Magnetic moments of Pr2Pd2NiGe5 (Ibam)

The starting structure is that of Ce2Pd3Si5 (Ibam), with Ce replaced by Pr, the Pd on one of its sites replaced by Ni, and Si replaced by Ge.

VASP relaxed the atoms and the lattice in PBE, with PBE PAW potentials (Ni_pv, Ge_d, Pd, Pr_3), a 520 eV cutoff, Gaussian smearing of 0.1 eV and 5×5×5 k-points along the computed cell's own vectors. The spins are collinear and spin–orbit coupling is left out, so no moment has an orbital part. An atom's moment is the part within a sphere round it, so the atoms' moments needn't add up to the cell's.

Computing times, on virtual CPUs of a shared Intel Xeon server
Method | k-points | Work | Runs | Total CPU time
PBE (VASP) | 5×5×5 | 1 cell of 20 atoms, relaxed | 3 | 4.6 h
A total includes any relaxation, mostly from another method's geometry, and further runs for band edges, spin states, other properties or references, whose cells and meshes can differ.

The 4f electrons of Pr are frozen in the core, as in Pr³⁺, so no computed moment includes theirs. By Hund's rules the free ion has 3.2 μB, from spin and orbit together, and a crystal's field can lower that. The PBE formation energy is against the pure elements, each relaxed by the same method, and has no fitted corrections. In a test on known compounds, such values lay typically 0.05 eV per atom from measured enthalpies, and over 0.18 in one case of ten. It doesn't show whether the crystal is stable against other compounds.

Property | Method and value
Net spin moment of the 20-atom cell, without the 4f electrons of Pr | PBE gives 0.00 μB
Formation energy | PBE gives −0.706 eV/atom
Volume | PBE gives 19.03 Å³ per atom

In PBE the state given has no atom with a moment of 0.1 μB or more, and no gap or one of under 0.1 eV. Its spins started with sizes of 1.5 μB on Ni. The crystal was first relaxed from a start with parallel spins, and one other pattern of signs was then tried at that geometry. That ended with much the same moments as the first. An order that wasn't tried may lie lower. The relaxation kept the symmetry of the atoms and their starting spins. Any distortions of under 0.02 Å were then averaged out.

The crystal is orthorhombic (Ibam). Its 20-atom cell in POSCAR format:
Pr2Pd2NiGe5
1.0
-5.0656 6.0804 3.0898
5.0656 -6.0804 3.0898
5.0656 6.0804 -3.0898
Ni Ge Pd Pr
2 10 4 4
Direct
0.75 0.75 0
0.25 0.25 0
0.4029 0.6467 0.0496
0.5971 0.3533 0.9504
0.9029 0.8533 0.7562
0.0971 0.1467 0.2438
0.473 0.25 0.223
0.527 0.75 0.777
0.027 0.25 0.777
0.973 0.75 0.223
0.75 0.25 0.5
0.25 0.75 0.5
0.36 0.8867 0.2467
0.64 0.1133 0.7533
0.86 0.6133 0.4733
0.14 0.3867 0.5267
0.1314 0.7332 0.8646
0.8686 0.2668 0.1354
0.6314 0.7668 0.3982
0.3686 0.2332 0.6018

Spin moments in μB, without the 4f electrons of Pr, in the same order of atoms:
PBE: 0.00 0.00 0.00 0.00 0.00 0.00 0.00 0.00 0.00 0.00 0.00 0.00 0.00 0.00 0.00 0.00 0.00 0.00 0.00 0.00